Relaxed structures: In2AlBN4

A uniaxial stress strained In2AlBN4 along [110]. Positive strain is tensile. The atoms and the rest of the lattice relaxed, so that the only stress is the imposed one.

In2AlBN4 (I-4), relaxed in PBEsol+D3(BJ) (SIESTA):
{"group": "I-4", "cell": {"a": 4.556, "c": 8.52}, "sites": [["Al", "2c", 0, 0.5, 0.25], ["B", "2a", 0, 0, 0], ["In", "2b", 0, 0, 0.5], ["In", "2d", 0, 0.5, 0.75], ["N", "8g", 0.1718, 0.2216, 0.114]]}

In2AlBN4 (I-4), -1% uniaxial strain along [110], relaxed in r2SCAN (VASP):
{"group": "C2", "cell": {"a": 6.413, "b": 8.574, "c": 4.556, "beta": 134.71}, "sites": [["Al", "2b", 0, 0.2499, 0.5], ["B", "2a", 0, 0.0003, 0], ["In", "2a", 0, 0.4991, 0], ["In", "2b", 0, 0.7492, 0.5], ["N", "4c", 0.1724, 0.1147, 0.9492], ["N", "4c", 0.2224, 0.8861, 0.3943]]}

In2AlBN4 (I-4), -1% uniaxial strain along [110], relaxed in PBEsol (Quantum ESPRESSO):
{"group": "C2", "cell": {"a": 6.381, "b": 8.587, "c": 4.533, "beta": 134.71}, "sites": [["Al", "2b", 0, 0.2499, 0.5], ["B", "2a", 0, 0.0002, 0], ["In", "2a", 0, 0.4991, 0], ["In", "2b", 0, 0.7493, 0.5], ["N", "4c", 0.1734, 0.114, 0.9517], ["N", "4c", 0.2209, 0.8868, 0.3937]]}

In2AlBN4 (I-4), -1% uniaxial strain along [110], relaxed in PBEsol+D3(BJ) (SIESTA):
{"group": "C2", "cell": {"a": 6.379, "b": 8.576, "c": 4.531, "beta": 134.71}, "sites": [["Al", "2b", 0, 0.2499, 0.5], ["B", "2a", 0, 0.0002, 0], ["In", "2a", 0, 0.4991, 0], ["In", "2b", 0, 0.7493, 0.5], ["N", "4c", 0.172, 0.1142, 0.9498], ["N", "4c", 0.2214, 0.8865, 0.3929]]}

In2AlBN4 (I-4), +1% uniaxial strain along [110], relaxed in r2SCAN (VASP):
{"group": "C2", "cell": {"a": 6.481, "b": 8.463, "c": 4.604, "beta": 134.72}, "sites": [["Al", "2b", 0, 0.7501, 0.5], ["B", "2a", 0, 0.9997, 0], ["In", "2a", 0, 0.5008, 0], ["In", "2b", 0, 0.2507, 0.5], ["N", "4c", 0.1724, 0.8851, 0.9496], ["N", "4c", 0.2221, 0.1142, 0.394]]}

In2AlBN4 (I-4), +1% uniaxial strain along [110], relaxed in PBEsol (Quantum ESPRESSO):
{"group": "C2", "cell": {"a": 6.449, "b": 8.476, "c": 4.581, "beta": 134.71}, "sites": [["Al", "2b", 0, 0.7501, 0.5], ["B", "2a", 0, 0.9998, 0], ["In", "2a", 0, 0.5008, 0], ["In", "2b", 0, 0.2507, 0.5], ["N", "4c", 0.1734, 0.8858, 0.9522], ["N", "4c", 0.2205, 0.1135, 0.3934]]}

In2AlBN4 (I-4), +1% uniaxial strain along [110], relaxed in PBEsol+D3(BJ) (SIESTA):
{"group": "C2", "cell": {"a": 6.446, "b": 8.463, "c": 4.579, "beta": 134.72}, "sites": [["Al", "2b", 0, 0.7501, 0.5], ["B", "2a", 0, 0.9998, 0], ["In", "2a", 0, 0.5009, 0], ["In", "2b", 0, 0.2507, 0.5], ["N", "4c", 0.1721, 0.8855, 0.9504], ["N", "4c", 0.221, 0.1137, 0.3926]]}

In2AlBN4 (I-4), +2% uniaxial strain along [110], relaxed in r2SCAN (VASP):
{"group": "C2", "cell": {"a": 6.485, "b": 8.405, "c": 4.627, "beta": 134.44}, "sites": [["Al", "2b", 0, 0.7502, 0.5], ["B", "2a", 0, 0.9995, 0], ["In", "2a", 0, 0.5016, 0], ["In", "2b", 0, 0.2514, 0.5], ["N", "4c", 0.1726, 0.8846, 0.9497], ["N", "4c", 0.2216, 0.114, 0.3933]]}

In2AlBN4 (I-4), +2% uniaxial strain along [110], relaxed in PBEsol (Quantum ESPRESSO):
{"group": "C2", "cell": {"a": 6.453, "b": 8.418, "c": 4.604, "beta": 134.44}, "sites": [["Al", "2b", 0, 0.7502, 0.5], ["B", "2a", 0, 0.9996, 0], ["In", "2a", 0, 0.5016, 0], ["In", "2b", 0, 0.2514, 0.5], ["N", "4c", 0.1736, 0.8853, 0.9523], ["N", "4c", 0.22, 0.1133, 0.3926]]}

In2AlBN4 (I-4), +2% uniaxial strain along [110], relaxed in PBEsol+D3(BJ) (SIESTA):
{"group": "C2", "cell": {"a": 6.451, "b": 8.402, "c": 4.603, "beta": 134.44}, "sites": [["Al", "2b", 0, 0.7503, 0.5], ["B", "2a", 0, 0.9996, 0], ["In", "2a", 0, 0.5017, 0], ["In", "2b", 0, 0.2514, 0.5], ["N", "4c", 0.1723, 0.885, 0.9506], ["N", "4c", 0.2205, 0.1135, 0.3918]]}

In2AlBN4 (I-4), +2% uniaxial strain along [110], other dimensions held, relaxed in r2SCAN (VASP):
{"group": "C2", "cell": {"a": 6.478, "b": 8.52, "c": 4.627, "beta": 134.43}, "sites": [["Al", "2b", 0, 0.7498, 0.5], ["B", "2a", 0, 0.0006, 0], ["In", "2a", 0, 0.4984, 0], ["In", "2b", 0, 0.2486, 0.5], ["N", "4c", 0.1718, 0.8861, 0.3935], ["N", "4c", 0.223, 0.1152, 0.0503]]}

In2AlBN4 (I-4), +2% uniaxial strain along [110], other dimensions held, relaxed in PBEsol (Quantum ESPRESSO):
{"group": "C2", "cell": {"a": 6.446, "b": 8.532, "c": 4.604, "beta": 134.43}, "sites": [["Al", "2b", 0, 0.7498, 0.5], ["B", "2a", 0, 0.0004, 0], ["In", "2a", 0, 0.4984, 0], ["In", "2b", 0, 0.2486, 0.5], ["N", "4c", 0.1727, 0.8868, 0.3927], ["N", "4c", 0.2215, 0.1145, 0.0478]]}

In2AlBN4 (I-4), +2% uniaxial strain along [110], other dimensions held, relaxed in PBEsol+D3(BJ) (SIESTA):
{"group": "C2", "cell": {"a": 6.443, "b": 8.52, "c": 4.602, "beta": 134.43}, "sites": [["Al", "2b", 0, 0.7497, 0.5], ["B", "2a", 0, 0.0004, 0], ["In", "2a", 0, 0.4983, 0], ["In", "2b", 0, 0.2486, 0.5], ["N", "4c", 0.1714, 0.8866, 0.3918], ["N", "4c", 0.2219, 0.1149, 0.0495]]}
